Relaxed structures: Ti3Se4

The amount of N in Ti3Se4 was varied, by putting it in place of one Se atom (6-fold site) in cells of 28 and 14 atoms. In each cell the atoms and the lattice relaxed.

Ti3Se4 (P63/m), relaxed in r2SCAN+SOC (our DFT code):
{"group": "P6_3/m", "cell": {"a": 9.891, "c": 3.581}, "sites": [["Se", "2c", "1/3", "2/3", 0.25], ["Se", "6h", 0.0486, 0.6963, 0.75], ["Ti", "6h", 0.1319, 0.4892, 0.75]]}

N substituting for Se (6-fold site) in Ti3Se4 (P63/m), 6.25% N, relaxed in r2SCAN (our DFT code):
{"group": "P-6", "cell": {"a": 9.785, "c": 7.052}, "sites": [["N", "1f", "2/3", "1/3", 0.5], ["Se", "1e", "2/3", "1/3", 0], ["Se", "2h", "1/3", "2/3", 0.248], ["Se", "3j", 0.034, 0.3601, 0], ["Se", "3k", 0.0465, 0.3517, 0.5], ["Se", "6l", 0.3434, 0.2926, 0.2533], ["Ti", "3j", 0.1316, 0.6524, 0], ["Ti", "3k", 0.1314, 0.6446, 0.5], ["Ti", "6l", 0.5107, 0.1492, 0.2851]]}

N substituting for Se (6-fold site) in Ti3Se4 (P63/m), 6.25% N, relaxed in PBEsol (our DFT code):
{"group": "P-6", "cell": {"a": 9.678, "c": 6.903}, "sites": [["N", "1f", "2/3", "1/3", 0.5], ["Se", "1e", "2/3", "1/3", 0], ["Se", "2h", "1/3", "2/3", 0.2477], ["Se", "3j", 0.0352, 0.3574, 0], ["Se", "3k", 0.0496, 0.3509, 0.5], ["Se", "6l", 0.3419, 0.2874, 0.2528], ["Ti", "3j", 0.1296, 0.6506, 0], ["Ti", "3k", 0.1297, 0.6435, 0.5], ["Ti", "6l", 0.5106, 0.1464, 0.2838]]}

N substituting for Se (6-fold site) in Ti3Se4 (P63/m), 6.25% N, relaxed in r2SCAN+SOC (our DFT code):
{"group": "P-6", "cell": {"a": 9.782, "c": 7.054}, "sites": [["N", "1f", "2/3", "1/3", 0.5], ["Se", "1e", "2/3", "1/3", 0], ["Se", "2h", "1/3", "2/3", 0.2481], ["Se", "3j", 0.0341, 0.3601, 0], ["Se", "3k", 0.0464, 0.3516, 0.5], ["Se", "6l", 0.3433, 0.2925, 0.2533], ["Ti", "3j", 0.1318, 0.6526, 0], ["Ti", "3k", 0.1314, 0.6447, 0.5], ["Ti", "6l", 0.5108, 0.1492, 0.2851]]}

N substituting for Se (6-fold site) in Ti3Se4 (P63/m), 6.25% N, relaxed in HSE06 (our DFT code):
{"group": "P-6", "cell": {"a": 9.705, "c": 7.003}, "sites": [["N", "1f", "2/3", "1/3", 0.5], ["Se", "1e", "2/3", "1/3", 0], ["Se", "2h", "1/3", "2/3", 0.2479], ["Se", "3j", 0.0346, 0.3596, 0], ["Se", "3k", 0.0466, 0.3504, 0.5], ["Se", "6l", 0.341, 0.2904, 0.2529], ["Ti", "3j", 0.1312, 0.6516, 0], ["Ti", "3k", 0.1309, 0.6433, 0.5], ["Ti", "6l", 0.5121, 0.1496, 0.2862]]}

N substituting for Se (6-fold site) in Ti3Se4 (P63/m), 6.25% N, relaxed in LDA (CP2K):
{"group": "P-6", "cell": {"a": 9.606, "c": 6.858}, "sites": [["N", "1f", "2/3", "1/3", 0.5], ["Se", "1e", "2/3", "1/3", 0], ["Se", "2h", "1/3", "2/3", 0.2478], ["Se", "3j", 0.0348, 0.3575, 0], ["Se", "3k", 0.0493, 0.3511, 0.5], ["Se", "6l", 0.3419, 0.2876, 0.2529], ["Ti", "3j", 0.1299, 0.6515, 0], ["Ti", "3k", 0.13, 0.6444, 0.5], ["Ti", "6l", 0.5104, 0.1467, 0.2838]]}

N substituting for Se (6-fold site) in Ti3Se4 (P63/m), 12.5% N, relaxed in r2SCAN (our DFT code):
{"group": "P-6", "cell": {"a": 9.774, "c": 3.384}, "sites": [["N", "1e", "2/3", "1/3", 0], ["Se", "1d", "1/3", "2/3", 0.5], ["Se", "3j", 0.0355, 0.3593, 0], ["Se", "3k", 0.3387, 0.2842, 0.5], ["Ti", "3j", 0.1315, 0.6536, 0], ["Ti", "3k", 0.5218, 0.1583, 0.5]]}

N substituting for Se (6-fold site) in Ti3Se4 (P63/m), 12.5% N, relaxed in PBEsol (our DFT code):
{"group": "P-6", "cell": {"a": 9.666, "c": 3.309}, "sites": [["N", "1e", "2/3", "1/3", 0], ["Se", "1d", "1/3", "2/3", 0.5], ["Se", "3j", 0.0381, 0.3574, 0], ["Se", "3k", 0.3372, 0.2782, 0.5], ["Ti", "3j", 0.1294, 0.6524, 0], ["Ti", "3k", 0.5223, 0.1549, 0.5]]}

N substituting for Se (6-fold site) in Ti3Se4 (P63/m), 12.5% N, relaxed in r2SCAN+SOC (our DFT code):
{"group": "P-6", "cell": {"a": 9.773, "c": 3.383}, "sites": [["N", "1f", "2/3", "1/3", 0.5], ["Se", "1c", "1/3", "2/3", 0], ["Se", "3j", 0.3387, 0.0545, 0], ["Se", "3k", 0.0356, 0.6764, 0.5], ["Ti", "3j", 0.5217, 0.3634, 0], ["Ti", "3k", 0.1316, 0.478, 0.5]]}

N substituting for Se (6-fold site) in Ti3Se4 (P63/m), 12.5% N, relaxed in HSE06 (our DFT code):
{"group": "P-6", "cell": {"a": 9.699, "c": 3.357}, "sites": [["N", "1e", "2/3", "1/3", 0], ["Se", "1d", "1/3", "2/3", 0.5], ["Se", "3j", 0.0361, 0.3577, 0], ["Se", "3k", 0.337, 0.2827, 0.5], ["Ti", "3j", 0.1313, 0.6521, 0], ["Ti", "3k", 0.5221, 0.1579, 0.5]]}

N substituting for Se (6-fold site) in Ti3Se4 (P63/m), 12.5% N, relaxed in LDA (CP2K):
{"group": "P-6", "cell": {"a": 9.592, "c": 3.29}, "sites": [["N", "1c", "1/3", "2/3", 0], ["Se", "1f", "2/3", "1/3", 0.5], ["Se", "3j", 0.3578, 0.3204, 0], ["Se", "3k", 0.0586, 0.3368, 0.5], ["Ti", "3j", 0.4763, 0.1298, 0], ["Ti", "3k", 0.1555, 0.6329, 0.5]]}
